Relaxed structures: Si3CGe2

One point defect at a time was put into Si3CGe2: C vacancy (4-fold site); Ge vacancy (site 1 of 4). The perfect cell has 36 atoms. Its lattice was held, and the atoms relaxed.

A neutral C vacancy (4-fold site) in Si3CGe2 (P3m1), 36-atom cell, relaxed in PBE (GPAW):
{"group": "P31m", "cell": {"a": 6.358, "c": 18.504}, "sites": [["C", "2b", "1/3", "2/3", 0.3105], ["C", "3c", 0, 0.6619, 0.6835], ["Ge", "1a", 0, 0, 0.2965], ["Ge", "1a", 0, 0, 0.5172], ["Ge", "1a", 0, 0, 0.839], ["Ge", "2b", "1/3", "2/3", 0.1975], ["Ge", "2b", "1/3", "2/3", 0.5245], ["Ge", "2b", "1/3", "2/3", 0.845], ["Ge", "3c", 0, 0.6759, 0.0274], ["Si", "1a", 0, 0, 0.6515], ["Si", "1a", 0, 0, 0.9671], ["Si", "2b", "1/3", "2/3", 0.6546], ["Si", "2b", "1/3", "2/3", 0.9765], ["Si", "3c", 0, 0.616, 0.3397], ["Si", "3c", 0, 0.6579, 0.468], ["Si", "3c", 0, 0.6632, 0.7882], ["Si", "3c", 0, 0.7619, 0.1578]]}

A neutral Ge vacancy (site 1 of 4) in Si3CGe2 (P3m1), 36-atom cell, spin-polarized, relaxed in PBE (GPAW):
{"group": "P31m", "cell": {"a": 6.358, "c": 18.504}, "sites": [["C", "1a", 0, 0, 0.3194], ["C", "2b", "1/3", "2/3", 0.3168], ["C", "3c", 0, 0.6831, 0.6902], ["Ge", "1a", 0, 0, 0.2093], ["Ge", "1a", 0, 0, 0.5252], ["Ge", "2b", "1/3", "2/3", 0.2058], ["Ge", "2b", "1/3", "2/3", 0.532], ["Ge", "2b", "1/3", "2/3", 0.8412], ["Ge", "3c", 0, 0.6901, 0.0203], ["Si", "1a", 0, 0, 0.6556], ["Si", "1a", 0, 0, 0.9454], ["Si", "2b", "1/3", "2/3", 0.6647], ["Si", "2b", "1/3", "2/3", 0.9723], ["Si", "3c", 0, 0.6619, 0.4758], ["Si", "3c", 0, 0.6644, 0.3476], ["Si", "3c", 0, 0.6708, 0.1513], ["Si", "3c", 0, 0.7509, 0.7934]]}
